Relaxed structures: NpCuPO

In NpCuPO, every P atom was replaced by N, As or Sb. Each began in the structure of NpCuPO, and the atoms and the lattice relaxed within its symmetry.

NpCuPO (P4/nmm), spin-polarized, relaxed in r2SCAN (VASP):
{"group": "P4/nmm", "origin": 2, "cell": {"a": 3.795, "c": 8.187}, "sites": [["Cu", "2a", 0.25, 0.75, 0], ["Np", "2c", 0.25, 0.25, 0.6624], ["O", "2b", 0.25, 0.75, 0.5], ["P", "2c", 0.25, 0.25, 0.1708]]}

NpCuAsO (P4/nmm), spin-polarized, relaxed in r2SCAN (VASP):
{"group": "P4/nmm", "origin": 2, "cell": {"a": 3.885, "c": 8.335}, "sites": [["As", "2c", 0.25, 0.25, 0.18], ["Cu", "2a", 0.25, 0.75, 0], ["Np", "2c", 0.25, 0.25, 0.6516], ["O", "2b", 0.25, 0.75, 0.5]]}

NpCuSbO (P4/nmm), spin-polarized, relaxed in r2SCAN (VASP):
{"group": "P4/nmm", "origin": 2, "cell": {"a": 4.001, "c": 9.074}, "sites": [["Cu", "2a", 0.25, 0.75, 0], ["Np", "2c", 0.25, 0.25, 0.6314], ["O", "2b", 0.25, 0.75, 0.5], ["Sb", "2c", 0.25, 0.25, 0.1836]]}
